Relaxed structures: Na2TlAs

One point defect at a time was put into Na2TlAs: Na-on-Tl antisite; Na interstitial; H interstitial. The perfect cell has 32 atoms. Its lattice was held, and the atoms relaxed.

Na2TlAs (P21/m), relaxed in r2SCAN:
{"group": "P2_1/m", "cell": {"a": 6.364, "b": 4.508, "c": 7.883, "beta": 113.49}, "sites": [["As", "2e", 0.1684, 0.25, 0.8027], ["Na", "2e", 0.1515, 0.25, 0.415], ["Na", "2e", 0.2092, 0.75, 0.065], ["Tl", "2e", 0.4337, 0.75, 0.7516]]}

A neutral Na-on-Tl antisite in Na2TlAs (P21/m), 32-atom cell, relaxed in r2SCAN:
32
Lattice="-3.0714 4.5083 7.2602 -3.0714 -4.5083 7.2602 9.6562 -4.5083 7.1352" pbc="T T T"
Na -0.284 -1.127 3.093
Tl 0.458 -3.414 5.529
Tl 0.458 1.16 5.529
As -1.394 -1.127 5.933
Na 2.253 -1.127 6.695
Na 4.451 -3.399 7.648
Na -2.012 -3.473 7.726
Na -2.012 1.218 7.726
As 1.61 -3.414 8.594
As 7.968 -3.374 8.641
Na -0.065 -1.127 8.577
As 1.61 1.159 8.594
Tl 6.139 -5.635 9.02
Na 2.974 -5.635 10.129
Na 2.909 -1.127 10.126
Na -3.588 -1.127 10.371
Na 0.57 -3.398 11.426
Na 0.57 1.144 11.426
Na 6.899 -3.421 11.451
Tl 3.768 -3.402 12.571
Tl 3.768 1.148 12.571
As 1.936 -5.635 12.992
As 1.962 -1.127 12.98
As -4.548 -1.127 13.108
Na 5.354 -1.127 13.95
Na 5.431 -5.635 13.996
Na -0.811 -1.127 14.032
Na 1.38 -3.364 14.909
As 4.896 -3.388 15.901
Tl 3.016 -5.635 16.253
Tl -3.279 -1.127 16.28
Na 3.827 -3.341 18.712

A neutral Na-on-Tl antisite in Na2TlAs (P21/m), 32-atom cell, relaxed in PBEsol:
32
Lattice="-3.1338 4.5323 7.1476 -3.1338 -4.5323 7.1476 9.5649 -4.5323 6.9029" pbc="T T T"
Na -0.291 -1.133 3.025
Tl 6.746 -3.385 5.199
Tl 0.38 -3.424 5.426
Tl 0.38 1.158 5.426
As -1.441 -1.133 5.82
Na 2.171 -1.133 6.524
Na 4.333 -3.418 7.496
Na -2.071 -3.465 7.623
Na -2.071 1.199 7.623
As 7.864 -3.391 8.343
As 1.519 -3.432 8.4
As 1.519 1.166 8.4
Na -0.135 -1.133 8.489
Na 2.906 -5.665 9.938
Na 2.866 -1.133 9.939
Na -3.643 -1.133 10.196
Na 6.734 -3.431 11.12
Na 0.433 -3.43 11.197
Na 0.433 1.164 11.197
Tl 3.612 -3.414 12.347
As 1.817 -1.133 12.738
As 1.803 -5.665 12.757
As -4.644 -1.133 12.913
Na 5.312 -5.665 13.611
Na 5.259 -1.133 13.587
Na -0.956 -1.133 13.731
Na 1.199 -3.381 14.644
As 4.73 -3.408 15.491
Tl 2.878 -5.665 15.85
Tl 2.924 -1.133 15.877
Tl -3.408 -1.133 15.971
Na 3.6 -3.367 18.267

A neutral Na interstitial in Na2TlAs (P21/m), 32-atom cell, relaxed in r2SCAN:
33
Lattice="-3.0714 4.5083 7.2602 -3.0714 -4.5083 7.2602 9.6562 -4.5083 7.1352" pbc="T T T"
Na -0.186 -1.444 2.943
Tl 0.196 1.154 4.515
As -1.818 -1.097 5.471
Tl 0.509 -3.15 5.579
Na 2.95 -1.272 7.261
Na 0.227 -0.269 7.288
Na 5.233 -3.767 7.44
Na -2.472 1.109 7.372
Na -1.748 -3.176 7.911
As 1.256 -3.307 8.582
Tl -0.303 3.093 8.945
As 8.226 -3.286 8.963
As 2.048 1.101 9.027
Tl 6.297 -5.478 9.919
Na 2.98 -5.285 10.073
Na 3.108 -1.652 10.207
Tl -0.088 -1.136 10.172
Na -3.373 -0.706 10.195
Na 6.704 -2.869 11.454
Na 0.468 -3.845 11.628
Na 0.453 1.474 11.618
Tl 3.626 0.96 11.674
As 1.585 -1.219 12.666
Tl 3.851 -3.269 12.765
As 2.292 -5.729 13.042
As -4.262 -1.132 13.227
Na 5.179 -6.006 13.807
Na -1.115 -1.312 13.93
Na 5.273 -0.783 14.117
Na 1.637 -2.959 15.091
As 4.606 -3.254 15.806
Tl 2.967 -5.651 16.154
Na 3.842 -3.663 18.759

A neutral Na interstitial in Na2TlAs (P21/m), 32-atom cell, relaxed in PBEsol:
33
Lattice="-3.1338 4.5323 7.1476 -3.1338 -4.5323 7.1476 9.5649 -4.5323 6.9029" pbc="T T T"
Na -0.125 -1.48 2.885
Tl 0.108 1.169 4.377
As -1.86 -1.124 5.37
Tl 0.411 -3.189 5.495
Na 2.865 -1.239 7.073
Na 0.155 -0.233 7.116
Na 5.075 -3.787 7.297
Na -2.545 1.106 7.26
Na -1.834 -3.178 7.823
As 1.194 -3.305 8.399
As 8.104 -3.286 8.707
As 1.943 1.12 8.839
Tl 6.243 -5.504 9.684
Na 2.916 -5.291 9.86
Na 3.099 -1.703 9.996
Tl -0.123 -1.152 9.975
Na -3.421 -0.669 10.033
Na 6.499 -2.845 11.155
Na 0.331 -3.892 11.386
Tl 3.452 0.957 11.413
Na 0.255 1.497 11.386
As 1.509 -1.243 12.42
Tl 3.695 -3.331 12.531
As 2.155 -5.79 12.766
As -4.363 -1.165 13.007
Na 5.054 -6.074 13.428
Na -1.224 -1.343 13.599
Na 5.058 -0.775 13.772
Na 1.476 -2.952 14.852
As 4.448 -3.25 15.463
Tl 2.843 -5.663 15.758
Tl -3.468 -1.386 15.887
Na 3.613 -3.723 18.353

A neutral H interstitial in Na2TlAs (P21/m), 32-atom cell, relaxed in r2SCAN:
33
Lattice="-3.0714 4.5083 7.2602 -3.0714 -4.5083 7.2602 9.6562 -4.5083 7.1352" pbc="T T T"
Na -0.247 -1.127 3.008
Tl 6.858 -3.359 5.396
Tl 0.481 -3.309 5.456
Tl 0.481 1.055 5.456
As -1.448 -1.127 5.771
Na 2.229 -1.127 6.847
Na -1.896 -3.355 7.747
Na 4.46 -3.404 7.746
Na -1.896 1.101 7.747
As 7.95 -3.412 8.541
As 1.639 -3.369 8.721
As 1.639 1.115 8.721
Tl -0.222 -5.635 9.062
Tl -0.198 -1.127 9.099
Tl 6.217 -5.635 9.216
Na 3.008 -5.635 10.241
Na 3.103 -1.127 10.228
Na -3.331 -1.127 10.282
Na 6.931 -3.305 11.426
Na 0.493 -3.531 11.495
Na 0.493 1.277 11.495
H 1.162 -1.127 11.637
Tl 3.786 -3.404 12.656
As 1.969 -5.635 13.104
As -4.368 -1.127 13.124
As 1.786 -1.127 13.063
Na 5.482 -5.635 13.976
Na -1.037 -1.127 14.043
Na 5.53 -1.127 13.957
Na 1.389 -3.359 15.006
As 4.879 -3.35 15.802
Tl 3.078 -5.635 16.259
Na 3.86 -3.458 18.687

A neutral H interstitial in Na2TlAs (P21/m), 32-atom cell, relaxed in PBEsol:
33
Lattice="-3.1338 4.5323 7.1476 -3.1338 -4.5323 7.1476 9.5649 -4.5323 6.9029" pbc="T T T"
Na -0.209 -1.133 2.996
Tl 6.762 -3.388 5.215
Tl 0.394 -3.324 5.419
Tl 0.394 1.058 5.419
As -1.534 -1.133 5.692
Na 2.221 -1.133 6.649
Na 4.404 -3.45 7.581
Na -2.031 -3.369 7.66
Na -2.031 1.102 7.66
As 7.815 -3.441 8.292
As 1.562 -3.386 8.487
As 1.562 1.12 8.487
Tl -0.25 -1.133 8.852
Tl 6.163 -5.665 9.093
Na 2.92 -5.665 10.014
Na 3.05 -1.133 9.984
Na -3.397 -1.133 10.146
Na 0.34 -3.556 11.227
Na 6.769 -3.273 11.151
Na 0.34 1.29 11.227
H 1.081 -1.133 11.344
Tl 3.629 -3.41 12.363
As 1.853 -5.665 12.83
As 1.706 -1.133 12.79
As -4.496 -1.133 12.955
Na 5.304 -5.665 13.61
Na 5.352 -1.133 13.621
Na -1.106 -1.133 13.718
Na 1.27 -3.349 14.729
As 4.681 -3.357 15.439
Tl 2.925 -5.665 15.877
Tl -3.415 -1.133 15.96
Na 3.635 -3.525 18.299
